Sc2V3Cu (R-3m)

This crystal was derived from Hf2V3Fe (R-3m) by replacing Fe by Cu, then replacing Hf by Sc.

Structure relaxed by r2SCAN in the program VASP. Also run on that structure: AM05 (VASP). Relaxed separately: PBEsol (GPAW) and the machine-learned potential PET-OMat-S.

Computing times, on virtual CPUs of a shared Intel Xeon server
Method | k-points | One run
r2SCAN (VASP) | 10×10×10 | not given
r2SCAN (GPAW) | 10×10×10 | 14 min on 8 CPUs
PBEsol (GPAW) | 10×10×10 | 3.5 min on 6 CPUs
AM05 (VASP) | 10×10×10 | not given
PET-OMat-S | n/a | under 1 s on 1 CPU
PBEsol+DMFT (w2dynamics) | 10×10×10 | not given
One run is the wall time to compute the 6-atom cell from scratch, at fixed geometry with those k-points, plus any analysis of its bands, orbitals and charges, which differs between methods. DMFT's k-points and times are for primitive cells, which can have fewer atoms, and one run covers its bands and all the iterations of its loop.

A machine-learned potential finds that this structure, once disturbed, distorts and gains at least 13 meV per atom. The density of states is a broadened average over interpolated bands, and can be 20% or more from the value at the Fermi level itself.

The crystal is trigonal (R-3m). Its primitive cell in extended XYZ format, in Å:
6
Lattice="2.4774 1.4304 4.5413 -2.4774 1.4304 4.5413 0 -2.8607 4.5413" pbc="T T T"
V 0 -1.43 2.271
V 1.239 0.715 2.271
V -1.239 0.715 2.271
Cu 0 0 0
Sc 0 0 5.08
Sc 0 0 8.544

Formation energy (eV/atom): r2SCAN gives 0.065, PBEsol gives 0.037, PET-OMat-S gives 0.092
Volume per atom (Å³): r2SCAN gives 16.09, PBEsol gives 15.68, PET-OMat-S gives 16.32
Bulk modulus (GPa): PET-OMat-S gives 91
Density of states at E_F (states/eV per atom): r2SCAN gives 1.08, PBEsol gives 1.15, AM05 gives 1.18

It has no band gap in r2SCAN, and the states at the Fermi level are mainly V d. Dynamical mean-field theory (PBEsol+DMFT in w2dynamics; U = 4.9 eV and J = 0.64 eV on V d) describes the paramagnet at 600 K. Such results depend on U and J. The paramagnet is a Fermi liquid. It has a mass enhancement of 1.3 and no large unscreened d moment.

At 0 K, PET-OMat-S finds it unstable, with imaginary vibration in a supercell of 48 atoms (down to 95i cm⁻¹). In r2SCAN it is unstable against its elements.